Relaxed structures: Cd2ZrO4

One point defect at a time was put into Cd2ZrO4: O vacancy; Zr vacancy. The perfect cell has 28 atoms. Its lattice was held, and the atoms relaxed.

Cd2ZrO4 (Fd-3m), relaxed in PBE (VASP):
{"group": "Fd-3m", "origin": 2, "cell": {"a": 9.351}, "sites": [["Cd", "16d", 0, 0, 0.5], ["O", "32e", 0.0017, 0.0017, 0.2483], ["Zr", "8a", 0.125, 0.125, 0.125]]}

A neutral O vacancy in Cd2ZrO4 (Fd-3m), 28-atom cell, relaxed in PBE (VASP):
27
Lattice="-4.6755 0 4.6755 -4.6755 0 -4.6755 0 -9.3509 0" pbc="T T T"
O -5.766 -8.192 -3.51
Cd -5.67 -5.807 -3.503
Cd -3.537 -3.663 -3.537
O -3.548 -1.224 -3.548
Zr -2.434 -7.033 -2.434
O -1.351 -5.885 -1.351
Cd -5.846 -8.178 -1.17
O -3.466 -8.153 -1.207
O -3.53 -3.562 -1.16
Cd -1.178 -3.51 -1.178
Cd -3.524 -1.197 -1.196
O -5.85 -1.145 -1.175
O -1.191 -1.147 -1.191
O -8.185 -8.192 -1.09
O -5.737 -5.859 -1.062
Cd -8.178 -5.807 -0.994
Zr -0.014 -0.043 -0.014
Zr -4.586 -4.706 0.089
O -5.836 -3.562 1.146
O -1.259 -3.418 1.148
O -5.882 -8.153 1.209
Cd -3.485 -8.127 1.191
Cd -5.871 -1.197 1.151
O -3.513 -1.1 1.162
O -3.399 -5.832 1.277
Zr -2.356 -2.263 2.319
O -3.528 -3.418 3.416

A neutral Zr vacancy in Cd2ZrO4 (Fd-3m), 28-atom cell, spin-polarized, relaxed in PBE (VASP):
{"group": "P-4m2", "cell": {"a": 6.612, "c": 9.351}, "sites": [["Cd", "4j", 0, 0.2409, 0.6307], ["Cd", "4k", 0.248, 0.5, 0.8775], ["O", "4j", 0, 0.2427, 0.3706], ["O", "4j", 0, 0.2486, 0.8824], ["O", "4k", 0.2024, 0.5, 0.6352], ["O", "4k", 0.244, 0.5, 0.1307], ["Zr", "1a", 0, 0, 0], ["Zr", "2g", 0, 0.5, 0.2545]]}
